Relaxed structures: InGa5P2As4

Biaxial strain was applied to InGa5P2As4 in the (001) plane. Positive strain is tensile. Indices refer to the conventional cell of the ordered crystal (Pm). The atoms and the rest of the lattice relaxed, so that the only stress is the imposed one.

InGa5P2As4 (Pm), relaxed in HSE06:
{"group": "Pm", "cell": {"a": 6.961, "b": 4.012, "c": 9.849, "beta": 90.03}, "sites": [["As", "1a", 0.0035, 0, 0.0071], ["As", "1a", 0.3321, 0, 0.6648], ["As", "1a", 0.6808, 0, 0.3439], ["As", "1b", 0.8369, 0.5, 0.6737], ["Ga", "1a", 0.0071, 0, 0.258], ["Ga", "1a", 0.3373, 0, 0.9148], ["Ga", "1a", 0.6694, 0, 0.5914], ["Ga", "1b", 0.1656, 0.5, 0.5805], ["Ga", "1b", 0.8315, 0.5, 0.9234], ["In", "1b", 0.4943, 0.5, 0.2468], ["P", "1b", 0.1554, 0.5, 0.3391], ["P", "1b", 0.4995, 0.5, 0.9885]]}

InGa5P2As4 (Pm), -1.2% biaxial strain in the (001) plane, relaxed in HSE06:
{"group": "Pm", "cell": {"a": 6.878, "b": 3.964, "c": 9.904, "beta": 90.02}, "sites": [["As", "1a", 0.0035, 0, 0.0083], ["As", "1a", 0.3318, 0, 0.6657], ["As", "1a", 0.6804, 0, 0.3452], ["As", "1b", 0.8374, 0.5, 0.6746], ["Ga", "1a", 0.0069, 0, 0.2577], ["Ga", "1a", 0.3367, 0, 0.914], ["Ga", "1a", 0.6693, 0, 0.5911], ["Ga", "1b", 0.1657, 0.5, 0.5795], ["Ga", "1b", 0.8321, 0.5, 0.9226], ["In", "1b", 0.4945, 0.5, 0.245], ["P", "1b", 0.1557, 0.5, 0.3398], ["P", "1b", 0.4995, 0.5, 0.9886]]}

InGa5P2As4 (Pm), -1.2% biaxial strain in the (001) plane, relaxed in PBEsol:
{"group": "Pm", "cell": {"a": 6.847, "b": 3.947, "c": 9.864, "beta": 90.04}, "sites": [["As", "1a", 0.0036, 0, 0.0086], ["As", "1a", 0.3314, 0, 0.6656], ["As", "1a", 0.6807, 0, 0.3457], ["As", "1b", 0.8378, 0.5, 0.6749], ["Ga", "1a", 0.0072, 0, 0.2578], ["Ga", "1a", 0.3365, 0, 0.9139], ["Ga", "1a", 0.6693, 0, 0.5915], ["Ga", "1b", 0.1658, 0.5, 0.579], ["Ga", "1b", 0.8322, 0.5, 0.9229], ["In", "1b", 0.4944, 0.5, 0.2444], ["P", "1b", 0.1553, 0.5, 0.3397], ["P", "1b", 0.4994, 0.5, 0.9879]]}

InGa5P2As4 (Pm), -1.2% biaxial strain in the (001) plane, relaxed in r2SCAN:
{"group": "Pm", "cell": {"a": 6.864, "b": 3.955, "c": 9.884, "beta": 90.02}, "sites": [["As", "1a", 0.0035, 0, 0.0084], ["As", "1a", 0.3317, 0, 0.6654], ["As", "1a", 0.6809, 0, 0.3458], ["As", "1b", 0.8376, 0.5, 0.6747], ["Ga", "1a", 0.0068, 0, 0.2579], ["Ga", "1a", 0.3365, 0, 0.9137], ["Ga", "1a", 0.6695, 0, 0.5914], ["Ga", "1b", 0.1656, 0.5, 0.5794], ["Ga", "1b", 0.8323, 0.5, 0.9226], ["In", "1b", 0.4945, 0.5, 0.2448], ["P", "1b", 0.1551, 0.5, 0.3399], ["P", "1b", 0.4995, 0.5, 0.9878]]}

InGa5P2As4 (Pm), +1.2% biaxial strain in the (001) plane, relaxed in HSE06:
{"group": "Pm", "cell": {"a": 7.045, "b": 4.06, "c": 9.795, "beta": 90.03}, "sites": [["As", "1a", 0.0035, 0, 0.006], ["As", "1a", 0.3325, 0, 0.6639], ["As", "1a", 0.681, 0, 0.3426], ["As", "1b", 0.8366, 0.5, 0.6729], ["Ga", "1a", 0.0071, 0, 0.2583], ["Ga", "1a", 0.3379, 0, 0.9154], ["Ga", "1a", 0.6695, 0, 0.5917], ["Ga", "1b", 0.1655, 0.5, 0.5814], ["Ga", "1b", 0.8311, 0.5, 0.9241], ["In", "1b", 0.4941, 0.5, 0.2486], ["P", "1b", 0.1551, 0.5, 0.3385], ["P", "1b", 0.4996, 0.5, 0.9884]]}

InGa5P2As4 (Pm), +1.2% biaxial strain in the (001) plane, relaxed in PBEsol:
{"group": "Pm", "cell": {"a": 7.013, "b": 4.043, "c": 9.749, "beta": 90.05}, "sites": [["As", "1a", 0.0037, 0, 0.0061], ["As", "1a", 0.3322, 0, 0.6637], ["As", "1a", 0.6815, 0, 0.3428], ["As", "1b", 0.8367, 0.5, 0.6732], ["Ga", "1a", 0.0076, 0, 0.2584], ["Ga", "1a", 0.3379, 0, 0.9154], ["Ga", "1a", 0.6695, 0, 0.5921], ["Ga", "1b", 0.1654, 0.5, 0.5813], ["Ga", "1b", 0.8311, 0.5, 0.9245], ["In", "1b", 0.4938, 0.5, 0.2483], ["P", "1b", 0.1546, 0.5, 0.3385], ["P", "1b", 0.4995, 0.5, 0.9877]]}

InGa5P2As4 (Pm), +1.2% biaxial strain in the (001) plane, relaxed in r2SCAN:
{"group": "Pm", "cell": {"a": 7.03, "b": 4.051, "c": 9.776, "beta": 90.03}, "sites": [["As", "1a", 0.0035, 0, 0.0062], ["As", "1a", 0.3324, 0, 0.6637], ["As", "1a", 0.6816, 0, 0.3431], ["As", "1b", 0.8368, 0.5, 0.6732], ["Ga", "1a", 0.007, 0, 0.2583], ["Ga", "1a", 0.3377, 0, 0.915], ["Ga", "1a", 0.6697, 0, 0.592], ["Ga", "1b", 0.1654, 0.5, 0.5814], ["Ga", "1b", 0.8313, 0.5, 0.9241], ["In", "1b", 0.494, 0.5, 0.2485], ["P", "1b", 0.1544, 0.5, 0.3387], ["P", "1b", 0.4996, 0.5, 0.9877]]}

InGa5P2As4 (Pm), +2.4% biaxial strain in the (001) plane, relaxed in HSE06:
{"group": "Pm", "cell": {"a": 7.128, "b": 4.108, "c": 9.745, "beta": 90.03}, "sites": [["As", "1a", 0.0035, 0, 0.0051], ["As", "1a", 0.3328, 0, 0.6631], ["As", "1a", 0.681, 0, 0.3414], ["As", "1b", 0.8363, 0.5, 0.6722], ["Ga", "1a", 0.007, 0, 0.2586], ["Ga", "1a", 0.3384, 0, 0.9161], ["Ga", "1a", 0.6697, 0, 0.592], ["Ga", "1b", 0.1655, 0.5, 0.5823], ["Ga", "1b", 0.8307, 0.5, 0.9248], ["In", "1b", 0.4939, 0.5, 0.2501], ["P", "1b", 0.155, 0.5, 0.338], ["P", "1b", 0.4997, 0.5, 0.9883]]}

InGa5P2As4 (Pm), +2.4% biaxial strain in the (001) plane, relaxed in PBEsol:
{"group": "Pm", "cell": {"a": 7.096, "b": 4.091, "c": 9.694, "beta": 90.05}, "sites": [["As", "1a", 0.0037, 0, 0.005], ["As", "1a", 0.3326, 0, 0.6628], ["As", "1a", 0.6815, 0, 0.3415], ["As", "1b", 0.8364, 0.5, 0.6724], ["Ga", "1a", 0.0075, 0, 0.2587], ["Ga", "1a", 0.3385, 0, 0.9161], ["Ga", "1a", 0.6696, 0, 0.5925], ["Ga", "1b", 0.1654, 0.5, 0.5823], ["Ga", "1b", 0.8307, 0.5, 0.9253], ["In", "1b", 0.4935, 0.5, 0.2499], ["P", "1b", 0.1544, 0.5, 0.3379], ["P", "1b", 0.4996, 0.5, 0.9875]]}

InGa5P2As4 (Pm), +2.4% biaxial strain in the (001) plane, relaxed in r2SCAN:
{"group": "Pm", "cell": {"a": 7.114, "b": 4.099, "c": 9.726, "beta": 90.03}, "sites": [["As", "1a", 0.0035, 0, 0.0052], ["As", "1a", 0.3327, 0, 0.6629], ["As", "1a", 0.6817, 0, 0.3419], ["As", "1b", 0.8365, 0.5, 0.6725], ["Ga", "1a", 0.0069, 0, 0.2586], ["Ga", "1a", 0.3382, 0, 0.9157], ["Ga", "1a", 0.6699, 0, 0.5922], ["Ga", "1b", 0.1653, 0.5, 0.5822], ["Ga", "1b", 0.8309, 0.5, 0.9248], ["In", "1b", 0.4939, 0.5, 0.2501], ["P", "1b", 0.1543, 0.5, 0.3382], ["P", "1b", 0.4997, 0.5, 0.9876]]}

InGa5P2As4 (Pm), +2.4% biaxial strain in the (001) plane, other dimensions held, relaxed in HSE06:
{"group": "Pm", "cell": {"a": 7.128, "b": 4.108, "c": 9.848, "beta": 90.03}, "sites": [["As", "1a", 0.0033, 0, 0.0057], ["As", "1a", 0.3327, 0, 0.6638], ["As", "1a", 0.6808, 0, 0.3421], ["As", "1b", 0.8364, 0.5, 0.6725], ["Ga", "1a", 0.0068, 0, 0.2584], ["Ga", "1a", 0.3382, 0, 0.9157], ["Ga", "1a", 0.6696, 0, 0.5915], ["Ga", "1b", 0.1656, 0.5, 0.5817], ["Ga", "1b", 0.8308, 0.5, 0.9241], ["In", "1b", 0.4942, 0.5, 0.2493], ["P", "1b", 0.1553, 0.5, 0.3384], ["P", "1b", 0.4997, 0.5, 0.9888]]}

InGa5P2As4 (Pm), +2.4% biaxial strain in the (001) plane, other dimensions held, relaxed in PBEsol:
{"group": "Pm", "cell": {"a": 7.096, "b": 4.091, "c": 9.805, "beta": 90.05}, "sites": [["As", "1a", 0.0035, 0, 0.0057], ["As", "1a", 0.3325, 0, 0.6635], ["As", "1a", 0.6812, 0, 0.3423], ["As", "1b", 0.8365, 0.5, 0.6727], ["Ga", "1a", 0.0073, 0, 0.2585], ["Ga", "1a", 0.3382, 0, 0.9156], ["Ga", "1a", 0.6696, 0, 0.5919], ["Ga", "1b", 0.1655, 0.5, 0.5816], ["Ga", "1b", 0.8308, 0.5, 0.9245], ["In", "1b", 0.4939, 0.5, 0.2491], ["P", "1b", 0.1548, 0.5, 0.3384], ["P", "1b", 0.4996, 0.5, 0.9881]]}

InGa5P2As4 (Pm), +2.4% biaxial strain in the (001) plane, other dimensions held, relaxed in r2SCAN:
{"group": "Pm", "cell": {"a": 7.114, "b": 4.099, "c": 9.829, "beta": 90.02}, "sites": [["As", "1a", 0.0033, 0, 0.0058], ["As", "1a", 0.3327, 0, 0.6635], ["As", "1a", 0.6815, 0, 0.3426], ["As", "1b", 0.8366, 0.5, 0.6728], ["Ga", "1a", 0.0067, 0, 0.2585], ["Ga", "1a", 0.3381, 0, 0.9153], ["Ga", "1a", 0.6698, 0, 0.5918], ["Ga", "1b", 0.1654, 0.5, 0.5816], ["Ga", "1b", 0.8309, 0.5, 0.9241], ["In", "1b", 0.4942, 0.5, 0.2493], ["P", "1b", 0.1546, 0.5, 0.3386], ["P", "1b", 0.4997, 0.5, 0.9881]]}
